Relaxed structures: KCu2VSe4

Biaxial strain was applied to KCu2VSe4 in the (100) plane. Positive strain is tensile. The atoms and the rest of the lattice relaxed, so that the only stress is the imposed one.

KCu2VSe4 (Ama2), -1% biaxial strain in the (100) plane, relaxed in PBE (VASP):
{"group": "Ama2", "cell": {"a": 7.801, "b": 18.717, "c": 5.566}, "sites": [["Cu", "4a", 0, 0, 0.2641], ["Cu", "4b", 0.25, 0.3917, 0.2492], ["K", "4b", 0.25, 0.1851, 0.0162], ["Se", "4b", 0.25, 0.2908, 0.517], ["Se", "4b", 0.25, 0.4961, 0.5057], ["Se", "8c", 0.0033, 0.3897, 0.988], ["V", "4b", 0.25, 0.3923, 0.7503]]}

KCu2VSe4 (Ama2), -2% biaxial strain in the (100) plane, relaxed in PBE (VASP):
{"group": "Ama2", "cell": {"a": 7.861, "b": 18.528, "c": 5.51}, "sites": [["Cu", "4a", 0, 0, 0.7371], ["Cu", "4b", 0.25, 0.1086, 0.2506], ["K", "4b", 0.25, 0.3156, 0.4846], ["Se", "4b", 0.25, 0.003, 0.9949], ["Se", "4b", 0.25, 0.2108, 0.9834], ["Se", "8c", 0.0044, 0.1112, 0.5109], ["V", "4b", 0.25, 0.1082, 0.7492]]}

KCu2VSe4 (Ama2), -3% biaxial strain in the (100) plane, relaxed in PBE (VASP):
{"group": "Ama2", "cell": {"a": 7.926, "b": 18.339, "c": 5.454}, "sites": [["Cu", "4a", 0, 0, 0.2616], ["Cu", "4b", 0.25, 0.3911, 0.2496], ["K", "4b", 0.25, 0.1838, 0.0148], ["Se", "4b", 0.25, 0.2877, 0.5162], ["Se", "4b", 0.25, 0.4979, 0.5046], ["Se", "8c", 0.0056, 0.3879, 0.9901], ["V", "4b", 0.25, 0.3914, 0.7512]]}

KCu2VSe4 (Ama2), -3% biaxial strain in the (100) plane, other dimensions held, relaxed in PBE (VASP):
{"group": "Ama2", "cell": {"a": 7.744, "b": 18.339, "c": 5.454}, "sites": [["Cu", "4a", 0, 0, 0.2655], ["Cu", "4b", 0.25, 0.3898, 0.2494], ["K", "4b", 0.25, 0.1836, 0.0132], ["Se", "4b", 0.25, 0.2867, 0.5166], ["Se", "4b", 0.25, 0.4967, 0.502], ["Se", "8c", 0.0003, 0.3875, 0.9904], ["V", "4b", 0.25, 0.3906, 0.7508]]}
